Relaxed structures: AgH2SO5

One point defect at a time was put into AgH2SO5: H vacancy (site 1 of 2); Ag vacancy (site 1 of 2); Ag vacancy (site 2 of 2). The perfect cell has 36 atoms. Its lattice was held, and the atoms relaxed.

AgH2SO5 (P-1), relaxed in r2SCAN:
{"group": "P-1", "cell": {"a": 5.223, "b": 5.31, "c": 7.757, "alpha": 104.66, "beta": 102.98, "gamma": 94.45}, "sites": [["Ag", "1a", 0, 0, 0], ["Ag", "1f", 0.5, 0, 0.5], ["H", "2i", 0.0131, 0.7366, 0.3365], ["H", "2i", 0.2175, 0.623, 0.2292], ["O", "2i", 0.1597, 0.7911, 0.286], ["O", "2i", 0.2564, 0.6977, 0.9203], ["O", "2i", 0.2596, 0.4228, 0.6182], ["O", "2i", 0.3213, 0.9051, 0.6946], ["O", "2i", 0.3329, 0.3291, 0.1782], ["S", "2i", 0.3763, 0.6672, 0.7624]]}

AgH2SO5 (P-1), relaxed in PBEsol:
{"group": "P-1", "cell": {"a": 5.207, "b": 5.301, "c": 7.845, "alpha": 104.07, "beta": 103.72, "gamma": 95.08}, "sites": [["Ag", "1a", 0, 0, 0], ["Ag", "1f", 0.5, 0, 0.5], ["H", "2i", 0.0142, 0.7255, 0.335], ["H", "2i", 0.23, 0.6162, 0.2333], ["O", "2i", 0.1677, 0.7863, 0.2879], ["O", "2i", 0.2483, 0.4195, 0.6246], ["O", "2i", 0.2605, 0.7087, 0.9225], ["O", "2i", 0.3238, 0.9045, 0.691], ["O", "2i", 0.3307, 0.3337, 0.1782], ["S", "2i", 0.3747, 0.6685, 0.7639]]}

AgH2SO5 (P-1), relaxed in r2SCAN+D3(BJ)-ATM:
{"group": "P-1", "cell": {"a": 5.207, "b": 5.27, "c": 7.682, "alpha": 104.51, "beta": 103.24, "gamma": 94.34}, "sites": [["Ag", "1a", 0, 0, 0], ["Ag", "1f", 0.5, 0, 0.5], ["H", "2i", 0.0111, 0.7402, 0.3369], ["H", "2i", 0.2146, 0.6243, 0.2277], ["O", "2i", 0.1571, 0.7942, 0.2848], ["O", "2i", 0.2563, 0.6918, 0.921], ["O", "2i", 0.2572, 0.4197, 0.6146], ["O", "2i", 0.3198, 0.9052, 0.6951], ["O", "2i", 0.3328, 0.333, 0.1791], ["S", "2i", 0.3754, 0.6637, 0.7617]]}

A neutral H vacancy (site 1 of 2) in AgH2SO5 (P-1), 36-atom cell, spin-polarized, relaxed in r2SCAN:
35
Lattice="4.8866 5.2222 0.1524 5.5559 -5.3772 0.0949 -3.2766 2.2066 -7.3251" pbc="T T T"
O 0.337 3.583 -6.758
O 5.536 3.37 -6.521
O 3.538 -1.887 -6.032
O 3.182 3.413 -5.88
S -0.604 3.36 -5.636
H 2.767 -0.385 -5.49
H 2.368 4.93 -5.506
S 4.585 3.252 -5.395
O -0.364 1.971 -5.149
O 1.916 5.713 -5.118
O 2.301 0.355 -5.028
O 4.781 1.846 -4.878
H 1.456 -0.047 -4.711
H 6.615 -0.016 -4.691
O 5.136 -1.023 -4.487
O 4.829 4.255 -4.366
Ag 3.912 -4.221 -3.568
Ag 3.569 0.992 -3.481
O 2.487 -2.141 -2.805
O 1.976 3.121 -2.584
H 0.538 2.17 -2.336
O 2.344 0.199 -2.094
O 4.828 1.439 -2.072
O 7.557 0.134 -1.951
O 5.247 -3.613 -1.937
S 2.582 -1.25 -1.675
H 4.528 2.303 -1.726
H 4.769 -2.866 -1.507
S 7.772 -1.251 -1.454
O 3.944 -1.373 -1.072
O 3.624 3.941 -1.082
O 1.547 -1.468 -0.641
O 6.826 -1.404 -0.314
Ag 5.234 0.038 0.019
Ag 4.893 5.194 0.134

A neutral H vacancy (site 1 of 2) in AgH2SO5 (P-1), 36-atom cell, spin-polarized, relaxed in PBEsol:
35
Lattice="4.8422 5.1829 0.1098 5.5679 -5.3942 0.0308 -3.2026 2.2094 -7.3575" pbc="T T T"
O 0.402 3.569 -6.791
O 5.586 3.262 -6.615
O 3.603 -1.872 -6.142
O 3.238 3.402 -5.933
S -0.548 3.365 -5.67
H 2.872 -0.445 -5.547
S 4.648 3.2 -5.462
H 2.484 4.816 -5.518
O -0.34 1.959 -5.178
O 2.383 0.305 -5.087
O 1.998 5.621 -5.148
O 4.814 1.799 -4.91
H 1.517 -0.124 -4.779
H 6.69 -0.141 -4.786
O 5.227 -1.034 -4.577
O 4.943 4.233 -4.46
Ag 3.974 -4.225 -3.663
Ag 3.589 0.949 -3.53
O 2.454 -2.173 -2.881
O 1.914 3.099 -2.64
H 0.512 2.257 -2.394
O 2.349 0.182 -2.158
O 5.213 -3.559 -2.061
O 7.584 0.12 -2.106
O 4.8 1.407 -2.076
S 2.552 -1.282 -1.742
H 4.473 2.274 -1.726
H 4.703 -2.798 -1.635
S 7.759 -1.277 -1.583
O 3.9 -1.443 -1.098
O 3.597 3.894 -1.143
O 1.485 -1.47 -0.718
O 6.803 -1.368 -0.442
Ag 5.213 0.062 -0.088
Ag 4.847 5.143 0.1

A neutral H vacancy (site 1 of 2) in AgH2SO5 (P-1), 36-atom cell, spin-polarized, relaxed in r2SCAN+D3(BJ)-ATM:
35
Lattice="4.8775 5.1889 0.1553 5.5332 -5.3309 0.0779 -3.2564 2.173 -7.2437" pbc="T T T"
O 0.386 3.584 -6.667
O 5.559 3.372 -6.445
O 3.554 -1.865 -6.008
O 3.199 3.397 -5.824
S -0.577 3.332 -5.569
H 2.758 -0.383 -5.456
H 2.36 4.881 -5.452
S 4.597 3.235 -5.331
O -0.34 1.934 -5.111
O 1.912 5.668 -5.061
O 2.294 0.355 -4.99
O 4.792 1.822 -4.836
H 1.451 -0.048 -4.666
H 6.592 -0.011 -4.639
O 5.123 -1.027 -4.413
O 4.833 4.222 -4.285
Ag 3.904 -4.194 -3.547
Ag 3.563 0.983 -3.447
O 2.483 -2.119 -2.822
O 1.97 3.1 -2.591
H 0.546 2.152 -2.317
O 2.328 0.201 -2.061
O 4.827 1.423 -2.042
O 5.237 -3.586 -1.926
O 7.524 0.15 -1.93
S 2.558 -1.256 -1.67
H 4.53 2.287 -1.693
H 4.757 -2.843 -1.49
S 7.736 -1.244 -1.458
O 3.604 3.898 -1.059
O 3.902 -1.388 -1.036
O 1.5 -1.5 -0.663
O 6.779 -1.418 -0.33
Ag 5.216 0.041 0.015
Ag 4.882 5.155 0.136

A neutral Ag vacancy (site 1 of 2) in AgH2SO5 (P-1), 36-atom cell, spin-polarized, relaxed in r2SCAN:
{"group": "P-1", "cell": {"a": 7.154, "b": 7.732, "c": 8.217, "alpha": 62.82, "beta": 83.63, "gamma": 89.05}, "sites": [["Ag", "1e", 0.5, 0.5, 0], ["Ag", "1f", 0.5, 0, 0.5], ["Ag", "1g", 0, 0.5, 0.5], ["H", "2i", 0.0884, 0.289, 0.8283], ["H", "2i", 0.1955, 0.1709, 0.355], ["H", "2i", 0.2713, 0.3051, 0.687], ["H", "2i", 0.291, 0.0546, 0.2527], ["O", "2i", 0.0468, 0.7442, 0.9356], ["O", "2i", 0.048, 0.7616, 0.6311], ["O", "2i", 0.1311, 0.2925, 0.7094], ["O", "2i", 0.2379, 0.5425, 0.3251], ["O", "2i", 0.2427, 0.8963, 0.1968], ["O", "2i", 0.285, 0.583, 0.8174], ["O", "2i", 0.285, 0.9357, 0.7014], ["O", "2i", 0.3197, 0.1472, 0.3043], ["O", "2i", 0.4594, 0.7335, 0.0698], ["O", "2i", 0.4973, 0.7185, 0.3663], ["S", "2i", 0.1586, 0.7504, 0.7753], ["S", "2i", 0.3625, 0.7305, 0.2407]]}

A neutral Ag vacancy (site 1 of 2) in AgH2SO5 (P-1), 36-atom cell, spin-polarized, relaxed in PBEsol:
{"group": "P-1", "cell": {"a": 7.094, "b": 7.752, "c": 8.323, "alpha": 117.68, "beta": 94.73, "gamma": 91.03}, "sites": [["Ag", "1b", 0, 0, 0.5], ["Ag", "1e", 0.5, 0.5, 0], ["Ag", "1h", 0.5, 0.5, 0.5], ["H", "2i", 0.0841, 0.8748, 0.171], ["H", "2i", 0.1893, 0.4837, 0.6486], ["H", "2i", 0.2731, 0.0038, 0.3085], ["H", "2i", 0.293, 0.703, 0.7448], ["O", "2i", 0.039, 0.5972, 0.3619], ["O", "2i", 0.0505, 0.3118, 0.0624], ["O", "2i", 0.128, 0.9922, 0.2872], ["O", "2i", 0.2388, 0.1337, 0.6721], ["O", "2i", 0.2483, 0.9088, 0.8039], ["O", "2i", 0.283, 0.5968, 0.1797], ["O", "2i", 0.2872, 0.3613, 0.3008], ["O", "2i", 0.3188, 0.5555, 0.694], ["O", "2i", 0.4543, 0.2041, 0.9338], ["O", "2i", 0.4895, 0.0703, 0.3588], ["S", "2i", 0.1574, 0.4673, 0.2219], ["S", "2i", 0.3658, 0.0364, 0.7608]]}

A neutral Ag vacancy (site 1 of 2) in AgH2SO5 (P-1), 36-atom cell, spin-polarized, relaxed in r2SCAN+D3(BJ)-ATM:
{"group": "P-1", "cell": {"a": 7.123, "b": 7.684, "c": 8.155, "alpha": 62.56, "beta": 83.68, "gamma": 89.31}, "sites": [["Ag", "1e", 0.5, 0.5, 0], ["Ag", "1f", 0.5, 0, 0.5], ["Ag", "1g", 0, 0.5, 0.5], ["H", "2i", 0.0895, 0.2876, 0.8305], ["H", "2i", 0.1958, 0.1739, 0.354], ["H", "2i", 0.2718, 0.303, 0.6869], ["H", "2i", 0.2916, 0.0588, 0.2494], ["O", "2i", 0.0432, 0.7415, 0.9376], ["O", "2i", 0.0457, 0.7627, 0.6293], ["O", "2i", 0.1311, 0.2905, 0.7108], ["O", "2i", 0.2378, 0.5432, 0.3232], ["O", "2i", 0.243, 0.8999, 0.1934], ["O", "2i", 0.2827, 0.5817, 0.8176], ["O", "2i", 0.2835, 0.9366, 0.702], ["O", "2i", 0.3207, 0.1511, 0.3023], ["O", "2i", 0.463, 0.7369, 0.0678], ["O", "2i", 0.4963, 0.7203, 0.368], ["S", "2i", 0.1561, 0.7498, 0.7756], ["S", "2i", 0.3632, 0.7331, 0.2391]]}

A neutral Ag vacancy (site 2 of 2) in AgH2SO5 (P-1), 36-atom cell, spin-polarized, relaxed in r2SCAN:
{"group": "P-1", "cell": {"a": 7.154, "b": 7.732, "c": 8.217, "alpha": 62.82, "beta": 83.63, "gamma": 89.05}, "sites": [["Ag", "1a", 0, 0, 0], ["Ag", "1e", 0.5, 0.5, 0], ["Ag", "1f", 0.5, 0, 0.5], ["H", "2i", 0.1604, 0.3428, 0.8035], ["H", "2i", 0.1933, 0.1881, 0.3651], ["H", "2i", 0.283, 0.086, 0.2479], ["H", "2i", 0.2918, 0.1989, 0.7639], ["O", "2i", 0.0363, 0.7261, 0.9131], ["O", "2i", 0.056, 0.7622, 0.6011], ["O", "2i", 0.1579, 0.2275, 0.783], ["O", "2i", 0.2179, 0.5749, 0.3032], ["O", "2i", 0.2279, 0.9356, 0.143], ["O", "2i", 0.2824, 0.5682, 0.8023], ["O", "2i", 0.2838, 0.9189, 0.6993], ["O", "2i", 0.315, 0.1635, 0.3097], ["O", "2i", 0.4503, 0.7533, 0.0398], ["O", "2i", 0.4683, 0.7788, 0.3205], ["S", "2i", 0.1569, 0.7369, 0.7533], ["S", "2i", 0.3397, 0.745, 0.209]]}

A neutral Ag vacancy (site 2 of 2) in AgH2SO5 (P-1), 36-atom cell, spin-polarized, relaxed in PBEsol:
{"group": "P-1", "cell": {"a": 7.094, "b": 7.752, "c": 8.323, "alpha": 117.68, "beta": 94.73, "gamma": 91.03}, "sites": [["Ag", "1a", 0, 0, 0], ["Ag", "1e", 0.5, 0.5, 0], ["Ag", "1h", 0.5, 0.5, 0.5], ["H", "2i", 0.1618, 0.8437, 0.1858], ["H", "2i", 0.1852, 0.4611, 0.6396], ["H", "2i", 0.2856, 0.6799, 0.7518], ["H", "2i", 0.2939, 0.0332, 0.2332], ["O", "2i", 0.041, 0.3543, 0.0816], ["O", "2i", 0.0414, 0.627, 0.389], ["O", "2i", 0.1559, 0.982, 0.2099], ["O", "2i", 0.2234, 0.1194, 0.6909], ["O", "2i", 0.2315, 0.9214, 0.8567], ["O", "2i", 0.2788, 0.6313, 0.1957], ["O", "2i", 0.2851, 0.3841, 0.3028], ["O", "2i", 0.3135, 0.5375, 0.6899], ["O", "2i", 0.4474, 0.2119, 0.962], ["O", "2i", 0.4827, 0.9088, 0.6872], ["S", "2i", 0.154, 0.5054, 0.2425], ["S", "2i", 0.3447, 0.0493, 0.7917]]}

A neutral Ag vacancy (site 2 of 2) in AgH2SO5 (P-1), 36-atom cell, spin-polarized, relaxed in r2SCAN+D3(BJ)-ATM:
{"group": "P-1", "cell": {"a": 7.123, "b": 7.684, "c": 8.155, "alpha": 62.56, "beta": 83.68, "gamma": 89.31}, "sites": [["Ag", "1a", 0, 0, 0], ["Ag", "1e", 0.5, 0.5, 0], ["Ag", "1f", 0.5, 0, 0.5], ["H", "2i", 0.1627, 0.3453, 0.8011], ["H", "2i", 0.1943, 0.1913, 0.3645], ["H", "2i", 0.2823, 0.0884, 0.2463], ["H", "2i", 0.2921, 0.2002, 0.7601], ["O", "2i", 0.0322, 0.7231, 0.9136], ["O", "2i", 0.0541, 0.7637, 0.5977], ["O", "2i", 0.1581, 0.2292, 0.7805], ["O", "2i", 0.2166, 0.5716, 0.3063], ["O", "2i", 0.2277, 0.9354, 0.1453], ["O", "2i", 0.2806, 0.5673, 0.801], ["O", "2i", 0.2819, 0.9198, 0.6995], ["O", "2i", 0.3159, 0.1668, 0.3078], ["O", "2i", 0.4507, 0.7539, 0.0406], ["O", "2i", 0.4683, 0.7762, 0.3251], ["S", "2i", 0.1542, 0.7364, 0.7523], ["S", "2i", 0.3393, 0.7435, 0.2119]]}
